W5TiAl2 (P-4m2)

This crystal was derived from W5MoAl2 (P-4m2) by replacing Mo by Ti.

Method
Our DFT code relaxed the cell in r2SCAN, with our DFT code's soft PAW datasets, plane waves to 500 eV, Gaussian smearing of 0.1 eV. A copy was also relaxed with the hybrid HSE06 (our DFT code) and PBEsol (our DFT code).

Computing times, on virtual CPUs of a shared AMD EPYC server
Method | k-points | One run
r2SCAN (our DFT code) | 8×8×8 | 1.8 min on 1 CPU
PBEsol (our DFT code) | 8×8×8 | 55 s on 1 CPU
mBEEF (VASP) | 8×8×8 | not given
r2SCAN+SOC (our DFT code) | 8×8×8 | 2 min on 2 CPUs
HSE06 (our DFT code) | 7×7×7 | 60 s on 6 CPUs
PBEsol+DMFT (w2dynamics) | 8×8×8 | not given
One run is the wall time to compute the 8-atom cell from scratch, at fixed geometry with those k-points, plus any analysis of its bands, orbitals and charges, which differs between methods. DMFT's k-points and times are for primitive cells, which can have fewer atoms, and one run covers its bands and all the iterations of its loop.

The resistivity is only the part that phonons cause in a perfect, ordered crystal, by the Boltzmann equation with harmonic phonons and no thermal expansion. In tests, half of 74 compounds measured 1.1 to 2 times r2SCAN's value, or 1.2 to 2.1 times PBEsol's, in part from their defects. A quarter measured more, carbides often several times as much, and a few about a third less than was computed. Spin-orbit coupling is left out, and can matter with W: in tests with Ta, W, Re, Ir and Pt, leaving it out put the resistivity 4 to 36% low. The mean over directions is the inverse of the mean conductivity, and is near a polycrystal's value. HSE06 tends to make a metal's bands too wide and its moments too large, so a GGA is often nearer to measurement.

Properties
Formation energy (eV/atom): r2SCAN gives −0.140, HSE06 gives −0.118, PBEsol gives −0.130
Volume per atom (Å³): r2SCAN gives 15.41, HSE06 gives 15.32, PBEsol gives 15.21
Resistivity from phonons at 300 K (mean over directions), in μΩ cm: r2SCAN gives 76.5, PBEsol gives 65.8
Bulk modulus (GPa): PBEsol gives 241

It has no band gap in r2SCAN, and the states at the Fermi level are mainly W d and Ti d. It has none in HSE06 either. Dynamical mean-field theory (PBEsol+DMFT in w2dynamics; U = 3.7 eV and J = 0.57 eV on Ti d) describes the paramagnet at 600 K. Such results depend on U and J. The paramagnet is a Fermi liquid. It has a mass enhancement of 1.0 and no large unscreened d moment.

Stability
At 0 K, r2SCAN finds no imaginary vibration in a supercell of 96 atoms.

Structure
The crystal is tetragonal (P-4m2). Its primitive cell in extended XYZ format, in Å:
8
Lattice="5.0055 0 0 0 5.0055 0 0 0 4.9208" pbc="T T T"
Al 2.503 0 3.662
Al 0 2.503 1.259
Ti 0 0 2.46
W 0 0 0
W 2.503 1.25 1.209
W 1.25 2.503 3.711
W 2.503 3.755 1.209
W 3.755 2.503 3.711